Relaxed structures: BaMnSO

Biaxial strain was applied to BaMnSO in the (010) plane. Positive strain is tensile. The atoms and the rest of the lattice relaxed, so that the only stress is the imposed one.

BaMnSO (P21/m), spin-polarized, relaxed in r2SCAN+rVV10:
{"group": "P2_1/m", "cell": {"a": 6.726, "b": 6.104, "c": 8.106, "beta": 107.6}, "sites": [["Ba", "2e", 0.2218, 0.75, 0.0555], ["Ba", "2e", 0.2218, 0.75, 0.5555], ["Mn", "2e", 0.1948, 0.25, 0.7986], ["Mn", "2e", 0.1949, 0.25, 0.2987], ["O", "4f", 0, 0.5, 0.75], ["S", "2e", 0.3874, 0.25, 0.0971], ["S", "2e", 0.3875, 0.25, 0.5971]]}

BaMnSO (P21/m), -1% biaxial strain in the (010) plane, spin-polarized, relaxed in HSE06:
{"group": "P2_1/m", "cell": {"a": 4.048, "b": 6.18, "c": 6.723, "beta": 107.49}, "sites": [["Ba", "2e", 0.389, 0.25, 0.7781], ["Mn", "2e", 0.0974, 0.25, 0.1951], ["O", "2a", 0, 0, 0], ["S", "2e", 0.3036, 0.75, 0.6064]]}

BaMnSO (P21/m), -1% biaxial strain in the (010) plane, spin-polarized, relaxed in PBEsol (doubtful: it relaxed to a cell whose proportions differ from the given one's by over 8%):
{"group": "P2_1/m", "cell": {"a": 3.928, "b": 6.041, "c": 6.585, "beta": 107.25}, "sites": [["Ba", "2e", 0.3862, 0.25, 0.7727], ["Mn", "2e", 0.0948, 0.25, 0.191], ["O", "2a", 0, 0, 0], ["S", "2e", 0.3104, 0.75, 0.618]]}

BaMnSO (P21/m), -1% biaxial strain in the (010) plane, spin-polarized, relaxed in r2SCAN:
{"group": "P2_1/m", "cell": {"a": 4.029, "b": 6.166, "c": 6.699, "beta": 107.45}, "sites": [["Ba", "2e", 0.3885, 0.25, 0.7771], ["Mn", "2e", 0.0965, 0.25, 0.1935], ["O", "2a", 0, 0, 0], ["S", "2e", 0.307, 0.75, 0.6126]]}

BaMnSO (P21/m), -1% biaxial strain in the (010) plane, spin-polarized, relaxed in r2SCAN+rVV10:
{"group": "P2_1/m", "cell": {"a": 4.011, "b": 6.128, "c": 6.654, "beta": 107.49}, "sites": [["Ba", "2e", 0.3893, 0.25, 0.7787], ["Mn", "2e", 0.0975, 0.25, 0.1957], ["O", "2a", 0, 0, 0], ["S", "2e", 0.3058, 0.75, 0.6101]]}

BaMnSO (P21/m), +1% biaxial strain in the (010) plane, spin-polarized, relaxed in HSE06:
{"group": "P2_1/m", "cell": {"a": 4.13, "b": 6.136, "c": 6.859, "beta": 107.49}, "sites": [["Ba", "2e", 0.3884, 0.25, 0.7768], ["Mn", "2e", 0.0965, 0.25, 0.1931], ["O", "2a", 0, 0, 0], ["S", "2e", 0.3064, 0.75, 0.612]]}

BaMnSO (P21/m), +1% biaxial strain in the (010) plane, spin-polarized, relaxed in PBEsol (doubtful: it relaxed to a cell whose proportions differ from the given one's by over 8%):
{"group": "P2_1/m", "cell": {"a": 4.008, "b": 6.0, "c": 6.718, "beta": 107.25}, "sites": [["Ba", "2e", 0.3863, 0.25, 0.7725], ["Mn", "2e", 0.0943, 0.25, 0.1897], ["O", "2a", 0, 0, 0], ["S", "2e", 0.3127, 0.75, 0.6223]]}

BaMnSO (P21/m), +1% biaxial strain in the (010) plane, spin-polarized, relaxed in r2SCAN:
{"group": "P2_1/m", "cell": {"a": 4.111, "b": 6.122, "c": 6.834, "beta": 107.45}, "sites": [["Ba", "2e", 0.3882, 0.25, 0.7763], ["Mn", "2e", 0.0957, 0.25, 0.1918], ["O", "2a", 0, 0, 0], ["S", "2e", 0.3096, 0.75, 0.6176]]}

BaMnSO (P21/m), +1% biaxial strain in the (010) plane, spin-polarized, relaxed in r2SCAN+rVV10:
{"group": "P2_1/m", "cell": {"a": 4.092, "b": 6.083, "c": 6.788, "beta": 107.49}, "sites": [["Ba", "2e", 0.389, 0.25, 0.7779], ["Mn", "2e", 0.0969, 0.25, 0.1942], ["O", "2a", 0, 0, 0], ["S", "2e", 0.3082, 0.75, 0.6148]]}

BaMnSO (P21/m), +2% biaxial strain in the (010) plane, spin-polarized, relaxed in HSE06:
{"group": "P2_1/m", "cell": {"a": 4.171, "b": 6.117, "c": 6.927, "beta": 107.49}, "sites": [["Ba", "2e", 0.3883, 0.25, 0.7765], ["Mn", "2e", 0.0959, 0.25, 0.1919], ["O", "2a", 0, 0, 0], ["S", "2e", 0.308, 0.75, 0.6152]]}

BaMnSO (P21/m), +2% biaxial strain in the (010) plane, spin-polarized, relaxed in PBEsol (doubtful: it relaxed to a cell whose proportions differ from the given one's by over 8%):
{"group": "P2_1/m", "cell": {"a": 4.047, "b": 5.981, "c": 6.785, "beta": 107.25}, "sites": [["Ba", "2e", 0.3866, 0.25, 0.7727], ["Mn", "2e", 0.0939, 0.25, 0.1889], ["O", "2a", 0, 0, 0], ["S", "2e", 0.314, 0.75, 0.6249]]}

BaMnSO (P21/m), +2% biaxial strain in the (010) plane, spin-polarized, relaxed in r2SCAN:
{"group": "P2_1/m", "cell": {"a": 4.151, "b": 6.102, "c": 6.902, "beta": 107.45}, "sites": [["Ba", "2e", 0.3883, 0.25, 0.7763], ["Mn", "2e", 0.0952, 0.25, 0.1908], ["O", "2a", 0, 0, 0], ["S", "2e", 0.311, 0.75, 0.6205]]}

BaMnSO (P21/m), +2% biaxial strain in the (010) plane, spin-polarized, relaxed in r2SCAN+rVV10:
{"group": "P2_1/m", "cell": {"a": 4.133, "b": 6.063, "c": 6.855, "beta": 107.49}, "sites": [["Ba", "2e", 0.389, 0.25, 0.7778], ["Mn", "2e", 0.0964, 0.25, 0.1932], ["O", "2a", 0, 0, 0], ["S", "2e", 0.3095, 0.75, 0.6175]]}

BaMnSO (P21/m), +2% biaxial strain in the (010) plane, other dimensions held, spin-polarized, relaxed in HSE06:
{"group": "P2_1/m", "cell": {"a": 6.929, "b": 6.158, "c": 8.342, "beta": 107.55}, "sites": [["Ba", "2e", 0.2244, 0.75, 0.5562], ["Ba", "2e", 0.2245, 0.75, 0.0561], ["Mn", "2e", 0.1906, 0.25, 0.7976], ["Mn", "2e", 0.1907, 0.25, 0.2977], ["O", "4f", 0, 0, 0.2501], ["S", "2e", 0.3841, 0.25, 0.0962], ["S", "2e", 0.3842, 0.25, 0.5963]]}

BaMnSO (P21/m), +2% biaxial strain in the (010) plane, other dimensions held, spin-polarized, relaxed in PBEsol (doubtful: it relaxed to a cell whose proportions differ from the given one's by over 8%):
{"group": "P2_1/m", "cell": {"a": 4.047, "b": 6.02, "c": 6.785, "beta": 107.25}, "sites": [["Ba", "2e", 0.3861, 0.75, 0.772], ["Mn", "2e", 0.0933, 0.75, 0.1878], ["O", "2a", 0, 0, 0], ["S", "2e", 0.3143, 0.25, 0.6257]]}

BaMnSO (P21/m), +2% biaxial strain in the (010) plane, other dimensions held, spin-polarized, relaxed in r2SCAN:
{"group": "P2_1/m", "cell": {"a": 6.905, "b": 6.143, "c": 8.303, "beta": 107.54}, "sites": [["Ba", "2e", 0.2245, 0.75, 0.5562], ["Ba", "2e", 0.2246, 0.75, 0.0562], ["Mn", "2e", 0.1896, 0.25, 0.2974], ["Mn", "2e", 0.1897, 0.25, 0.7976], ["O", "4f", 0.0001, 0, 0.7501], ["S", "2e", 0.3787, 0.25, 0.595], ["S", "2e", 0.3789, 0.25, 0.0951]]}

BaMnSO (P21/m), +2% biaxial strain in the (010) plane, other dimensions held, spin-polarized, relaxed in r2SCAN+rVV10:
{"group": "P2_1/m", "cell": {"a": 4.133, "b": 6.104, "c": 6.855, "beta": 107.49}, "sites": [["Ba", "2e", 0.3886, 0.25, 0.777], ["Mn", "2e", 0.0958, 0.25, 0.192], ["O", "2a", 0, 0, 0], ["S", "2e", 0.3099, 0.75, 0.6183]]}
